Relaxed structures: Sc2SiSe

In Sc2SiSe, every Sc atom was replaced by Y or Lu. Each began in the structure of Sc2SiSe, and the atoms and the lattice relaxed within its symmetry.

Sc2SiSe (R-3m), relaxed in optB88-vdW (VASP):
{"group": "R-3m", "cell": {"a": 3.843, "c": 19.31}, "sites": [["Sc", "6c", 0, 0, 0.2544], ["Se", "3b", 0, 0, 0.5], ["Si", "3a", 0, 0, 0]]}

Sc2SiSe (R-3m), relaxed in r2SCAN+D3(BJ)-ATM (our DFT code):
{"group": "R-3m", "cell": {"a": 3.828, "c": 19.242}, "sites": [["Sc", "6c", 0, 0, 0.2545], ["Se", "3b", 0, 0, 0.5], ["Si", "3a", 0, 0, 0]]}

Sc2SiSe (R-3m), relaxed in r2SCAN-L (VASP):
{"group": "R-3m", "cell": {"a": 3.843, "c": 19.272}, "sites": [["Sc", "6c", 0, 0, 0.255], ["Se", "3b", 0, 0, 0.5], ["Si", "3a", 0, 0, 0]]}

Y2SiSe (R-3m), relaxed in optB88-vdW (VASP):
{"group": "R-3m", "cell": {"a": 4.098, "c": 20.369}, "sites": [["Se", "3b", 0, 0, 0.5], ["Si", "3a", 0, 0, 0], ["Y", "6c", 0, 0, 0.2547]]}

Y2SiSe (R-3m), relaxed in r2SCAN+D3(BJ)-ATM (our DFT code):
{"group": "R-3m", "cell": {"a": 4.093, "c": 20.342}, "sites": [["Se", "3b", 0, 0, 0.5], ["Si", "3a", 0, 0, 0], ["Y", "6c", 0, 0, 0.2548]]}

Y2SiSe (R-3m), relaxed in r2SCAN-L (VASP):
{"group": "R-3m", "cell": {"a": 4.099, "c": 20.353}, "sites": [["Se", "3b", 0, 0, 0.5], ["Si", "3a", 0, 0, 0], ["Y", "6c", 0, 0, 0.2553]]}

Lu2SiSe (R-3m), relaxed in optB88-vdW (VASP):
{"group": "R-3m", "cell": {"a": 4.009, "c": 19.91}, "sites": [["Lu", "6c", 0, 0, 0.2557], ["Se", "3b", 0, 0, 0.5], ["Si", "3a", 0, 0, 0]]}

Y2SiSe (R-3m), held on the lattice of Sc2SiSe, relaxed in r2SCAN (our DFT code):
{"group": "R-3m", "cell": {"a": 3.847, "c": 19.331}, "sites": [["Se", "3b", 0, 0, 0.5], ["Si", "3a", 0, 0, 0], ["Y", "6c", 0, 0, 0.2525]]}

Y2SiSe (R-3m), held on the lattice of Sc2SiSe, relaxed in PBEsol (our DFT code):
{"group": "R-3m", "cell": {"a": 3.783, "c": 19.14}, "sites": [["Se", "3b", 0, 0, 0.5], ["Si", "3a", 0, 0, 0], ["Y", "6c", 0, 0, 0.2515]]}

Y2SiSe (R-3m), held on the lattice of Sc2SiSe, relaxed in optB88-vdW (VASP):
{"group": "R-3m", "cell": {"a": 3.843, "c": 19.31}, "sites": [["Se", "3b", 0, 0, 0.5], ["Si", "3a", 0, 0, 0], ["Y", "6c", 0, 0, 0.2524]]}

Y2SiSe (R-3m), held on the lattice of Sc2SiSe, relaxed in r2SCAN+D3(BJ)-ATM (our DFT code):
{"group": "R-3m", "cell": {"a": 3.828, "c": 19.241}, "sites": [["Se", "3b", 0, 0, 0.5], ["Si", "3a", 0, 0, 0], ["Y", "6c", 0, 0, 0.2524]]}

Y2SiSe (R-3m), held on the lattice of Sc2SiSe, relaxed in r2SCAN-L (VASP):
{"group": "R-3m", "cell": {"a": 3.843, "c": 19.274}, "sites": [["Se", "3b", 0, 0, 0.5], ["Si", "3a", 0, 0, 0], ["Y", "6c", 0, 0, 0.2529]]}
